Computed properties of Ta2Pd3Ag (P4mm)

Ta2Pd3Ag was modelled from Hf2Pd3Ag (P4mm) by replacing Hf by Ta.

Method
Structure relaxed by r2SCAN in our DFT code. Relaxed separately: PBEsol (our DFT code).

Computing times, on virtual CPUs of a shared AMD EPYC server
Method | k-points | One run
r2SCAN (our DFT code) | 11×11×5 | 54 s on 1 CPU
PBEsol (our DFT code) | 11×11×5 | 45 s on 1 CPU
LAK (VASP) | 11×11×5 | not given
HSE06 (our DFT code) | 9×9×4 | 89 s on 4 CPUs
One run is the wall time to compute the 6-atom cell from scratch, at fixed geometry with those k-points, plus any analysis of its bands, orbitals and charges, which differs between methods.

The plasma energy is the unscreened one, from the bands' slopes on the Fermi surface, which was sampled on a fine grid of its own, and not on the k-mesh. It is not the plasmon's energy, which is shifted by transitions between bands. Among metals that have been measured, Drude fits to optical data mostly come within 10% of such values for simple and noble metals. They are up to about 40% lower for transition metals and their compounds, and lower still for strongly correlated ones. The mean over directions is a root mean square. Spin-orbit coupling can matter with Ta: in tests on metals with 5d elements, it lowered the plasma energy by 5% typically and 17% at most. The product ρλ of resistivity and mean free path follows from the Fermi surface alone, which was sampled on a fine grid of its own, and not on the k-mesh. It assumes one mean free path λ for all electrons, and gives neither ρ nor λ by itself. The smaller it is, the less resistivity a thin film's or wire's surfaces add. As a guide to real films it is rough: among metals that have been measured, fits to resistivity against thickness match it for some, and are larger for most, at times tenfold. The mean over directions is a harmonic one, and can be far from the value in any one direction: here the values in the basal plane and along c differ by a factor of up to 2.4. Spin-orbit coupling can matter with Ta: in tests on W and Pt, it raised ρλ by 10 to 25%.

Structure
The crystal is tetragonal (P4mm). Its primitive cell in POSCAR format:
Ta2Pd3Ag
1.0
3.367 0 0
0 3.367 0
0 0 8.5107
Pd Ag Ta
3 1 2
Direct
0 0 0.3236
0 0 0.6489
0.5 0.5 0.1512
0.5 0.5 0.8155
0 0 0.9963
0.5 0.5 0.4814

Properties
Formation energy (eV/atom): r2SCAN gives −0.223, PBEsol gives −0.260
Volume per atom (Å³): r2SCAN gives 16.08, PBEsol gives 15.80
Drude plasma energy (mean over directions), in eV: r2SCAN gives 3.09, PBEsol gives 3.09
Resistivity times mean free path, ρλ (mean over directions), in 10⁻¹⁶ Ω m²: r2SCAN gives 21.2, PBEsol gives 21.1

It has no band gap in r2SCAN. It has none in HSE06 either. LAK in the program VASP disagrees on the formation energy, giving −0.093 eV/atom.

Stability
At 0 K, PBEsol finds it unstable against strain.